Computed properties of LaSi3Ge2 (Imm2)

LaSi3Ge2 was derived from LaGe5 (Immm) by replacing 60% of the Ge by Si in an ordered pattern.

r2SCAN: meta-GGA DFT (our DFT code), gave the structure
HSE06: hybrid DFT (our DFT code), relaxed for itself
PBEsol: plane-wave DFT (our DFT code), relaxed for itself

Computing times, on virtual CPUs of a shared AMD EPYC server
Method | k-points | One run
r2SCAN (our DFT code) | 12×12×12 | 2.7 min on 1 CPU
r2SCAN (GPAW) | 12×12×12 | not given
PBEsol (our DFT code) | 12×12×12 | 1.7 min on 1 CPU
r2SCAN+rVV10 (our DFT code) | 12×12×12 | 1.8 min on 1 CPU
HSE06 (our DFT code) | 10×10×10 | 2.1 min on 12 CPUs
One run is the wall time to compute the 6-atom cell from scratch, at fixed geometry with those k-points, plus any analysis of its bands, orbitals and charges, which differs between methods.

HSE06 tends to make a metal's bands too wide and its moments too large, so a GGA is often nearer to measurement. The density of states is a broadened average over interpolated bands, and can be 20% or more from the value at the Fermi level itself.

The crystal is orthorhombic (Imm2). Its primitive cell in POSCAR format:
LaSi3Ge2
1.0
4.884 -3.1574 -1.912
4.884 3.1574 1.912
-4.884 -3.1574 1.912
Si Ge La
3 2 1
Direct
0.5095 0 0.5095
0.523 0.3348 0.1882
0.8533 0.6652 0.1882
0.4853 0.6792 0.8061
0.1269 0.3208 0.8061
0.002 0 0.002

At 0 K, r2SCAN finds no imaginary vibration at the zone centre. Its r2SCAN energy of mixing from LaGe5 and LaSi5 in the Immm structure is +34 meV/atom.

Property | Method and value
Formation energy (eV/atom) | r2SCAN gives −0.154, HSE06 gives −0.165, PBEsol gives −0.275
Volume per atom (Å³) | r2SCAN gives 19.66, HSE06 gives 19.47, PBEsol gives 18.97
Bulk modulus (GPa) | PBEsol gives 85
Density of states within 0.4 eV of E_F (states/eV per atom) | r2SCAN gives 0.41, HSE06 gives 0.36, PBEsol gives 0.45
Shear modulus (GPa) | PBEsol gives 45
Debye temperature from elasticity (K) | PBEsol gives 358

It has no band gap in r2SCAN. It has none in HSE06 either.